BaCrB3O7 (Cmme)

The starting structure is that of CaAlB3O7 (Cmme), with Al replaced by Cr, and Ca replaced by Ba.

Method
VASP relaxed the atoms and the lattice in PBE+U, with PBE PAW potentials (B, O, Cr_pv, Ba_sv_GW), a 520 eV cutoff, Gaussian smearing of 0.05 eV, U = 3.7 eV on Cr d and 3×3×5 k-points along the computed cell's own vectors. r2SCAN was run once at that geometry, with no U, from the same starting spins. Its potential for Cr has the 3p shell in the core. The spins are collinear and spin–orbit coupling is left out, so no moment has an orbital part. An atom's moment is the part within a sphere round it, so the atoms' moments needn't add up to the cell's. In a test, such moments on V to Ni lay typically 0.2 to 0.4 μB from measured ordered moments. In a test, a search of spin orders like the one below ended with antiparallel spins for three in four known antiferromagnets, and with parallel ones for seven in eight ferromagnets.

Computing times, on virtual CPUs of a shared server
Method | k-points | Work | Runs | Total CPU time
PBE+U (VASP) | 3×3×5 | 1 cell of 24 atoms, relaxed | 3 | 30 min
r2SCAN (VASP) | 3×3×5 | 1 cell of 24 atoms, fixed geometry | 1 | 21 min
A total includes any relaxation, mostly from another method's geometry, and further runs for band edges, spin states, other properties or references, whose cells and meshes can differ.

The PBE+U formation energy is against the pure elements, each relaxed by the same method but with no U on Cr. It includes the fitted corrections of Wang et al. (2021) that the Materials Project uses: −0.687 eV for each O and −1.999 eV for each Cr. In a test on known compounds, such values lay typically 0.05 eV per atom from measured enthalpies, and over 0.18 in one case of ten. It doesn't show whether the crystal is stable against other compounds.

Structure
The crystal is orthorhombic (Cmme). Its 24-atom cell in extended XYZ format, in Å:
24
Lattice="4.1471 -6.0984 0 4.1471 6.0984 0 0 0 4.6642" pbc="T T T"
B 4.147 -4.443 2.174
B 4.147 1.656 2.49
B 2.074 0 2.332
B 4.147 -1.656 2.174
B 4.147 4.443 2.49
B 6.221 0 2.332
O 4.147 4.498 1.095
O 4.147 -1.601 3.569
O 2.952 0.877 3.188
O 5.342 0.877 3.188
O 1.195 -0.877 3.188
O 5.342 -0.877 1.476
O 7.099 -0.877 3.188
O 4.147 -4.498 3.569
O 2.952 -0.877 1.476
O 4.147 -3.049 1.657
O 4.147 3.049 3.007
O 7.099 0.877 1.476
O 1.195 0.877 1.476
O 4.147 1.601 1.095
Cr 4.147 0 0
Cr 0 0 0
Ba 2.074 3.049 0
Ba 2.074 -3.049 0

Spin moments in μB, in the same order of atoms:
PBE+U: 0.01 0.01 0.01 0.01 0.01 0.01 0.00 0.00 −0.02 −0.02 −0.02 −0.02 −0.02 0.00 −0.02 0.00 0.00 −0.02 −0.02 0.00 2.95 2.95 0.00 0.00
r2SCAN: 0.01 0.01 0.01 0.01 0.01 0.01 0.02 0.02 −0.01 −0.01 −0.01 −0.01 −0.01 0.02 −0.01 0.00 0.00 −0.01 −0.01 0.02 2.89 2.89 0.00 0.00

Results
Net spin moment of the 24-atom cell: PBE+U gives 6.00 μB, r2SCAN gives 6.00 μB
Formation energy: PBE+U gives −2.890 eV/atom
Volume: PBE+U gives 9.83 Å³ per atom

In PBE+U the state given has parallel spins, and a gap at the computed k-points. Its spins started with sizes of 4 μB on Cr. The crystal was first relaxed from a start with parallel spins, and one other pattern of signs was then tried at that geometry. The first state is the one given. The other had antiparallel spins that cancel, and lay within 1 meV per atom of Cr of it, above or below. So small a difference leaves the true order open. The relaxation kept the symmetry of the atoms and their starting spins. Any distortions of under 0.02 Å were then averaged out.